Computed properties of La2Cu3 (R-3m)

This crystal was modelled from La2Au3 (R-3m) by replacing Au by Cu.

Method
Structure relaxed by PBEsol in a DFT program. Relaxed separately: the hybrid HSE06.

Computing times, on virtual CPUs of a shared AMD EPYC server
Method | k-points | One run
PBEsol | 9×9×9 | 30 s on 1 CPU
r2SCAN+SOC | 9×9×9 | 71 s on 2 CPUs
HSE12s | 7×7×7 | 49 s on 6 CPUs
HSE06 | 7×7×7 | 43 s on 6 CPUs
One run is the wall time to compute the 5-atom cell from scratch, at fixed geometry with those k-points, plus any analysis of its bands, orbitals and charges, which differs between methods.

A machine-learned potential finds that this structure, once disturbed, distorts and gains at least 12 meV per atom. The plasma energy is the unscreened one, from the bands' slopes on the Fermi surface, which was sampled on a fine grid of its own, and not on the k-mesh. It is not the plasmon's energy, which is shifted by transitions between bands. Among metals that have been measured, Drude fits to optical data mostly come within 10% of such values for simple and noble metals. They are up to about 40% lower for transition metals and their compounds, and lower still for strongly correlated ones. The mean over directions is a root mean square, and can be far from the value in any one direction: here the values in the basal plane and along c differ by a factor of up to 1.6. The product ρλ of resistivity and mean free path follows from the Fermi surface alone, which was sampled on a fine grid of its own, and not on the k-mesh. It assumes one mean free path λ for all electrons, and gives neither ρ nor λ by itself. The smaller it is, the less resistivity a thin film's or wire's surfaces add. As a guide to real films it is rough: among metals that have been measured, fits to resistivity against thickness match it for some, and are larger for most, at times tenfold. The mean over directions is a harmonic one, and can be far from the value in any one direction: here the values in the basal plane and along c differ by a factor of up to 2.4. HSE06 tends to make a metal's bands too wide and its moments too large, so a GGA is often nearer to measurement.

Structure
The crystal is trigonal (R-3m). Its primitive cell in extended XYZ format, in Å:
5
Lattice="2.1857 3.7858 0 -2.1857 3.7858 0 0 -2.5238 6.6594" pbc="T T T"
La 0 2.524 1.608
La 0 2.524 5.051
Cu 0 0 0
Cu 0 0 3.281
Cu 0 5.048 3.378

Stability
At 0 K, PBEsol finds no imaginary vibration at the zone centre.

Properties
Property | PBEsol | HSE06
Formation energy (eV/atom) | −0.066 | −0.112
Volume per atom (Å³) | 22.04 | 24.07
Drude plasma energy (mean over directions), in eV | 3.95 | n/a
Resistivity times mean free path, ρλ (mean over directions), in 10⁻¹⁶ Ω m² | 12.6 | n/a

It has no band gap in PBEsol. It has none in HSE12s or HSE06 either. The machine-learned potential PET-OMAD-S has no result, as it relaxes the crystal to another structure.